Relaxed structures: K2H2FeOF5

In K2H2FeOF5, one K atom in 8 was replaced by Ca, Sr or Cs. All runs used one cell of 44 atoms, in which the atoms and the lattice relaxed.

K2H2FeOF5 (C2/c), spin-polarized, relaxed in r2SCAN:
{"group": "C2/c", "cell": {"a": 9.686, "b": 7.877, "c": 7.876, "beta": 97.92}, "sites": [["F", "4e", 0, 0.0505, 0.75], ["F", "8f", 0.0787, 0.2953, 0.9907], ["F", "8f", 0.1846, 0.3059, 0.6878], ["Fe", "4e", 0, 0.2946, 0.75], ["H", "8f", 0.0293, 0.3732, 0.1566], ["K", "8f", 0.2032, 0.004, 0.5381], ["O", "4e", 0, 0.4425, 0.25]]}

K2H2FeOF5 (C2/c), spin-polarized, relaxed in PBEsol:
{"group": "C2/c", "cell": {"a": 9.779, "b": 7.919, "c": 7.771, "beta": 97.64}, "sites": [["F", "4e", 0, 0.0543, 0.75], ["F", "8f", 0.0809, 0.2962, 0.9948], ["F", "8f", 0.182, 0.3074, 0.6829], ["Fe", "4e", 0, 0.2976, 0.75], ["H", "8f", 0.0304, 0.3747, 0.1529], ["K", "8f", 0.2035, 0.0026, 0.5423], ["O", "4e", 0, 0.4442, 0.25]]}

K2H2FeOF5 (C2/c), spin-polarized, relaxed in r2SCAN+rVV10:
{"group": "C2/c", "cell": {"a": 9.462, "b": 7.777, "c": 7.909, "beta": 98.04}, "sites": [["F", "4e", 0, 0.0461, 0.75], ["F", "8f", 0.0755, 0.2936, 0.991], ["F", "8f", 0.1907, 0.3034, 0.6944], ["Fe", "4e", 0, 0.2931, 0.75], ["H", "8f", 0.0295, 0.3712, 0.1568], ["K", "8f", 0.2031, 0.0062, 0.5346], ["O", "4e", 0, 0.4416, 0.25]]}

Ca substituting for K in K2H2FeOF5 (C2/c), 1 in 8, spin-polarized, relaxed in r2SCAN:
44
Lattice="0.0159 -7.7461 0.0724 -3.9362 3.9502 -7.8618 9.6023 -0.0194 0.0114" pbc="T T T"
F -0.031 -2.389 -7.669
F 5.114 1.883 -7.66
K -2.192 -3.858 -7.586
K 2.907 0.072 -7.342
H 5.895 -0.889 -6.561
H 1.041 2.821 -6.645
F 2.474 -2.335 -6.402
F -2.13 1.622 -6.317
F 0.573 -0.408 -5.901
O 0.873 -4.409 -5.752
Fe 0.63 -2.348 -5.825
Fe 5.63 1.686 -5.758
O 5.701 -0.371 -5.739
F 5.777 -4.09 -5.407
F 3.764 1.568 -5.3
H 0.26 -4.885 -5.147
F -1.203 -2.646 -5.14
H 5.192 -0.901 -5.072
K 3.292 -3.818 -4.231
K -1.445 -0.059 -4.241
F 1.197 -2.21 -3.957
F 4.431 -1.493 -3.886
F -0.59 -5.279 -3.84
F 6.173 1.705 -3.828
K 2.335 0.104 -3.587
Ca 7.16 -3.906 -3.475
H 0.413 -2.762 -2.741
F 6.899 -1.743 -2.592
H 5.482 1.014 -2.578
F 1.938 -5.208 -2.458
F 5.137 -3.624 -2.201
O -0.156 -3.244 -2.084
F 0.086 0.457 -2.067
Fe 0.097 -5.336 -1.962
Fe 5.002 -1.65 -2.023
O 5.175 0.411 -1.859
F 7.777 -5.229 -1.517
F 3.145 -1.581 -1.525
H -0.25 -2.717 -1.254
H 4.71 -6.85 -1.071
K 7.603 0.021 -0.424
K 2.967 -3.899 -0.276
F 0.614 -5.399 -0.075
F 5.537 -1.764 -0.139

Ca substituting for K in K2H2FeOF5 (C2/c), 1 in 8, spin-polarized, relaxed in PBEsol:
44
Lattice="0.0112 -7.7772 0.0843 -3.9847 3.9759 -7.8191 9.6357 -0.0132 0.0571" pbc="T T T"
F -0.055 -2.399 -7.638
F 5.091 1.916 -7.593
K -2.228 -3.855 -7.498
K 2.869 0.091 -7.247
H 1.037 2.851 -6.6
H 5.884 -0.865 -6.509
F 2.458 -2.322 -6.337
F -2.183 1.623 -6.309
F 0.539 -0.419 -5.853
Fe 0.609 -2.363 -5.771
O 0.867 -4.397 -5.677
O 5.693 -0.342 -5.664
Fe 5.619 1.689 -5.685
F 5.788 -4.12 -5.305
F 3.754 1.59 -5.226
F -1.229 -2.662 -5.093
H 0.24 -4.87 -5.049
H 5.172 -0.878 -4.977
K 3.282 -3.809 -4.185
K -1.482 -0.051 -4.233
F 1.168 -2.205 -3.882
F -0.614 -5.291 -3.834
F 4.427 -1.481 -3.849
F 6.168 1.713 -3.737
K 2.32 0.103 -3.531
Ca 7.168 -3.92 -3.395
H 0.395 -2.778 -2.739
F 6.907 -1.752 -2.555
H 5.517 1.006 -2.554
F 1.914 -5.216 -2.438
F 5.14 -3.61 -2.159
O -0.183 -3.271 -2.061
F 0.062 0.494 -2.064
Fe 5.016 -1.634 -1.977
Fe 0.077 -5.333 -1.94
O 5.21 0.395 -1.809
F 3.165 -1.58 -1.477
F 7.788 -5.231 -1.449
H -0.274 -2.738 -1.21
H 4.717 -6.894 -0.995
K 7.617 0.024 -0.406
K 2.985 -3.926 -0.27
F 5.549 -1.772 -0.08
F 0.605 -5.427 -0.048

Ca substituting for K in K2H2FeOF5 (C2/c), 1 in 8, spin-polarized, relaxed in r2SCAN+rVV10:
44
Lattice="0.0163 -7.6671 0.0576 -3.8354 3.8956 -7.8181 9.4633 -0.0204 -0.0429" pbc="T T T"
F 0.01 -2.36 -7.667
F 5.096 1.83 -7.693
K -2.116 -3.844 -7.585
K 2.915 0.042 -7.373
H 5.856 -0.913 -6.576
H 1.065 2.773 -6.631
F 2.501 -2.325 -6.389
F -2.033 1.609 -6.264
F 0.615 -0.384 -5.889
O 0.885 -4.38 -5.753
Fe 0.657 -2.326 -5.824
O 5.656 -0.392 -5.757
Fe 5.581 1.659 -5.786
F 5.705 -4.037 -5.462
F 3.714 1.543 -5.351
H 0.269 -4.859 -5.152
F -1.176 -2.615 -5.135
H 5.141 -0.919 -5.09
K 3.27 -3.809 -4.236
K -1.39 -0.076 -4.209
F 1.213 -2.193 -3.957
F 4.386 -1.497 -3.914
F 6.094 1.688 -3.857
F -0.551 -5.242 -3.84
K 2.324 0.115 -3.615
Ca 7.076 -3.855 -3.519
H 0.441 -2.736 -2.754
F 6.828 -1.714 -2.598
H 5.406 1.021 -2.61
F 1.96 -5.174 -2.445
F 5.078 -3.609 -2.209
O -0.137 -3.217 -2.1
Fe 0.118 -5.301 -1.963
Fe 4.928 -1.634 -2.044
F 0.113 0.416 -2.046
O 5.077 0.42 -1.896
F 7.662 -5.205 -1.575
F 3.071 -1.57 -1.563
H -0.236 -2.689 -1.27
H 4.625 -6.757 -1.117
K 7.501 0.023 -0.442
K 2.92 -3.839 -0.281
F 5.443 -1.743 -0.16
F 0.614 -5.349 -0.074

Sr substituting for K in K2H2FeOF5 (C2/c), 1 in 8, spin-polarized, relaxed in r2SCAN:
44
Lattice="0.0007 -7.8136 0.0408 -3.902 3.9457 -7.8411 9.6313 -0.0006 -0.0379" pbc="T T T"
F 0.04 -2.379 -7.714
F 5.116 1.774 -7.749
K -2.112 -3.917 -7.612
K 2.903 0.04 -7.435
H 5.925 -0.933 -6.605
H 1.103 2.875 -6.635
F 2.528 -2.348 -6.414
F -2.157 1.624 -6.291
Fe 0.681 -2.347 -5.865
F 0.621 -0.405 -5.905
O 0.881 -4.411 -5.789
O 5.698 -0.405 -5.799
Fe 5.608 1.653 -5.845
F 5.685 -4.178 -5.617
F 3.744 1.555 -5.376
H 0.328 -4.922 -5.155
F -1.183 -2.589 -5.244
H 5.213 -0.939 -5.119
K 3.308 -3.884 -4.249
K -1.428 -0.05 -4.228
F 1.217 -2.252 -3.981
F -0.482 -5.41 -3.862
F 4.499 -1.563 -3.901
F 6.131 1.682 -3.906
Sr 7.184 -3.904 -3.579
K 2.369 0.074 -3.63
H 0.466 -2.84 -2.753
F 6.92 -1.652 -2.555
H 5.467 1.014 -2.635
F 1.992 -5.304 -2.466
F 5.131 -3.605 -2.123
O -0.099 -3.339 -2.105
Fe 0.154 -5.44 -1.965
Fe 5.015 -1.621 -2.009
F 0.148 0.425 -2.025
O 5.139 0.435 -1.904
F 7.867 -5.336 -1.556
F 3.153 -1.575 -1.536
H -0.23 -2.813 -1.277
H 4.695 -6.866 -1.142
K 7.659 0.027 -0.401
K 2.943 -3.899 -0.279
F 0.668 -5.452 -0.078
F 5.554 -1.707 -0.126

Sr substituting for K in K2H2FeOF5 (C2/c), 1 in 8, spin-polarized, relaxed in PBEsol:
44
Lattice="0.0008 -7.8427 0.0516 -3.9689 3.9715 -7.7937 9.6881 -0.0003 0.0164" pbc="T T T"
F -0.001 -2.396 -7.668
F 5.094 1.808 -7.662
K -2.173 -3.908 -7.519
K 2.88 0.059 -7.304
H 1.09 2.893 -6.591
H 5.936 -0.907 -6.538
F 2.504 -2.349 -6.357
F -2.218 1.623 -6.285
F 0.587 -0.427 -5.851
Fe 0.656 -2.373 -5.802
Fe 5.615 1.653 -5.753
O 0.88 -4.411 -5.712
O 5.706 -0.378 -5.706
F 5.719 -4.209 -5.488
F 3.755 1.567 -5.272
F -1.209 -2.617 -5.182
H 0.307 -4.917 -5.058
H 5.204 -0.918 -5.01
K 3.306 -3.872 -4.213
K -1.467 -0.045 -4.23
F -0.512 -5.423 -3.851
F 1.193 -2.254 -3.899
F 4.486 -1.538 -3.864
F 6.158 1.684 -3.799
K 2.35 0.073 -3.557
Sr 7.214 -3.929 -3.476
H 0.439 -2.85 -2.753
H 5.514 1.001 -2.6
F 6.934 -1.664 -2.525
F 1.968 -5.295 -2.45
F 5.138 -3.593 -2.096
O -0.142 -3.354 -2.086
Fe 5.033 -1.609 -1.967
F 0.126 0.467 -2.01
Fe 0.135 -5.428 -1.939
O 5.191 0.416 -1.843
F 7.904 -5.34 -1.468
F 3.178 -1.567 -1.481
H -0.265 -2.825 -1.233
H 4.715 -6.915 -1.058
K 7.676 0.02 -0.406
K 2.984 -3.929 -0.279
F 0.675 -5.463 -0.051
F 5.577 -1.734 -0.073

Sr substituting for K in K2H2FeOF5 (C2/c), 1 in 8, spin-polarized, relaxed in r2SCAN+rVV10:
44
Lattice="-0.008 -7.7334 0.0255 -3.7848 3.8856 -7.8172 9.4478 0.0098 -0.0851" pbc="T T T"
F 5.079 1.729 -7.8
F 0.097 -2.339 -7.727
K -2.013 -3.906 -7.62
K 2.881 0.012 -7.497
H 5.845 -0.951 -6.633
H 1.119 2.83 -6.632
F 2.555 -2.321 -6.389
F -2.047 1.611 -6.244
Fe 0.701 -2.315 -5.871
F 0.646 -0.375 -5.904
Fe 5.525 1.634 -5.889
O 0.871 -4.372 -5.806
O 5.617 -0.418 -5.83
F 5.573 -4.114 -5.699
F 3.655 1.545 -5.455
F -1.169 -2.543 -5.27
H 0.329 -4.891 -5.168
H 5.138 -0.956 -5.146
K 3.263 -3.878 -4.246
K -1.379 -0.067 -4.196
F 1.21 -2.227 -3.985
F -0.447 -5.37 -3.87
F 4.465 -1.59 -3.93
F 6.001 1.682 -3.945
K 2.356 0.081 -3.673
Sr 7.047 -3.839 -3.641
H 0.487 -2.814 -2.764
H 5.359 1.027 -2.676
F 6.833 -1.627 -2.538
F 2.007 -5.283 -2.446
F 5.046 -3.589 -2.117
O -0.075 -3.318 -2.115
Fe 0.162 -5.409 -1.973
Fe 4.924 -1.603 -2.024
F 0.17 0.381 -2.02
O 5.005 0.45 -1.956
F 7.69 -5.303 -1.637
F 3.056 -1.574 -1.59
H -0.218 -2.788 -1.289
H 4.583 -6.764 -1.195
K 7.535 0.047 -0.39
K 2.865 -3.835 -0.279
F 0.634 -5.417 -0.08
F 5.432 -1.668 -0.139

Cs substituting for K in K2H2FeOF5 (C2/c), 1 in 8, spin-polarized, relaxed in r2SCAN:
44
Lattice="0.045 -7.8643 -0.0078 -4.0336 3.9481 -7.9341 9.7968 -0.0563 0.0159" pbc="T T T"
F 0.445 -2.224 -7.893
F 4.974 1.518 -7.873
K -1.976 -3.982 -7.694
K 2.818 -0.053 -7.667
H 0.859 3.046 -6.757
H 5.821 -1.082 -6.708
F -2.453 1.489 -6.455
F 2.59 -2.46 -6.269
O 0.413 -4.322 -6.059
O 5.309 -0.541 -6.057
F 5.536 -4.419 -6.023
Fe 0.711 -2.245 -5.977
Fe 5.474 1.527 -5.988
F 0.835 -0.331 -5.898
F -1.189 -2.053 -5.775
F 3.625 1.532 -5.468
H 0.369 -4.859 -5.233
H 5.105 -1.06 -5.244
K 3.378 -4.016 -4.151
K -1.453 0.109 -4.232
F 0.994 -2.397 -4.063
F 6.023 1.441 -4.123
F 0.065 -5.571 -3.822
Cs 7.436 -3.845 -3.773
F 4.64 -1.716 -3.849
K 2.405 -0.06 -3.67
H 5.314 0.902 -2.838
H 0.692 -3.015 -2.614
F 6.934 -1.322 -2.392
F 2.277 -5.612 -2.285
O 4.8 0.439 -2.132
Fe 5.081 -1.602 -1.951
Fe 0.398 -5.626 -1.904
F 5.165 -3.519 -1.871
F 0.274 0.323 -1.938
O 0.542 -3.548 -1.8
F 8.318 -5.56 -1.49
F 3.216 -1.646 -1.494
H 4.736 -6.855 -1.341
H 0.021 -3.033 -1.134
K 2.993 -3.984 -0.175
K 7.867 -0.014 -0.2
F 5.599 -1.506 -0.075
F 0.802 -5.643 -0.014

Cs substituting for K in K2H2FeOF5 (C2/c), 1 in 8, spin-polarized, relaxed in PBEsol:
44
Lattice="0.0282 -7.9491 -0.0183 -4.0657 3.9711 -7.8005 9.9038 -0.0353 0.0115" pbc="T T T"
F 0.323 -2.271 -7.793
F -3.226 -1.701 -7.796
F 5.029 1.531 -7.784
K -2.009 -4.027 -7.52
K 2.874 -0.045 -7.486
H 0.907 3.08 -6.661
H 5.913 -1.073 -6.632
F -2.485 1.455 -6.378
F 2.574 -2.539 -6.289
O 0.403 -4.367 -5.975
O 5.375 -0.533 -5.968
F 5.608 -4.507 -5.933
Fe 0.714 -2.316 -5.884
Fe 5.557 1.515 -5.891
F 0.854 -0.399 -5.802
F -1.168 -2.135 -5.543
F 3.718 1.535 -5.339
H 0.315 -4.913 -5.133
H 5.17 -1.059 -5.133
K 3.432 -4.036 -4.17
K -1.458 0.102 -4.186
F 1.145 -2.453 -3.979
F 6.134 1.449 -4.021
F -0.054 -5.625 -3.808
F 4.68 -1.73 -3.818
Cs 7.449 -3.904 -3.657
K 2.444 -0.053 -3.571
H 5.398 0.911 -2.806
H 0.7 -3.06 -2.639
F 2.235 -5.606 -2.356
F 6.989 -1.318 -2.398
O 4.853 0.44 -2.099
Fe 0.372 -5.646 -1.892
Fe 5.143 -1.581 -1.91
F 0.299 0.379 -1.903
O 0.472 -3.595 -1.816
F 5.222 -3.501 -1.809
F 8.41 -5.596 -1.416
F 3.286 -1.621 -1.409
H 4.746 -6.936 -1.297
H -0.038 -3.055 -1.129
K 2.996 -4.014 -0.251
K 7.983 -0.022 -0.245
F 5.71 -1.48 -0.037

Cs substituting for K in K2H2FeOF5 (C2/c), 1 in 8, spin-polarized, relaxed in r2SCAN+rVV10:
44
Lattice="0.0288 -7.6899 -0.0069 -3.9549 3.8537 -8.0364 9.5116 -0.0366 0.073" pbc="T T T"
F 0.627 -2.124 -7.958
K -1.965 -3.918 -7.863
F 4.831 1.521 -7.906
K 2.701 -0.065 -7.764
H 0.786 2.973 -6.824
H 5.573 -1.06 -6.741
F -2.359 1.495 -6.476
O 0.352 -4.214 -6.108
F 5.327 -4.235 -6.058
F 2.55 -2.345 -6.112
O 5.112 -0.509 -6.059
Fe 0.653 -2.148 -6.027
F -1.258 -1.935 -6.038
Fe 5.269 1.544 -6.011
F 0.767 -0.237 -5.943
F 3.409 1.577 -5.549
H 0.363 -4.754 -5.282
H 4.936 -1.038 -5.244
K -1.432 0.096 -4.258
K 3.222 -3.944 -4.053
F 0.714 -2.274 -4.094
F 5.757 1.458 -4.134
F 0.186 -5.465 -3.869
Cs 7.239 -3.717 -3.872
F 4.58 -1.695 -3.854
K 2.325 -0.067 -3.736
H 5.136 0.896 -2.835
H 0.588 -2.922 -2.64
F 6.802 -1.324 -2.297
F 2.253 -5.578 -2.156
O 4.66 0.43 -2.104
F 0.227 0.24 -1.979
Fe 0.347 -5.541 -1.934
F 5.029 -3.512 -1.875
Fe 4.939 -1.602 -1.944
O 0.505 -3.471 -1.827
F 7.963 -5.464 -1.589
F 3.051 -1.687 -1.595
H 4.649 -6.681 -1.311
H 0.015 -2.96 -1.131
K 2.889 -3.914 -0.127
K 7.591 0.043 -0.097
F 0.618 -5.562 -0.026
F 5.356 -1.509 -0.048
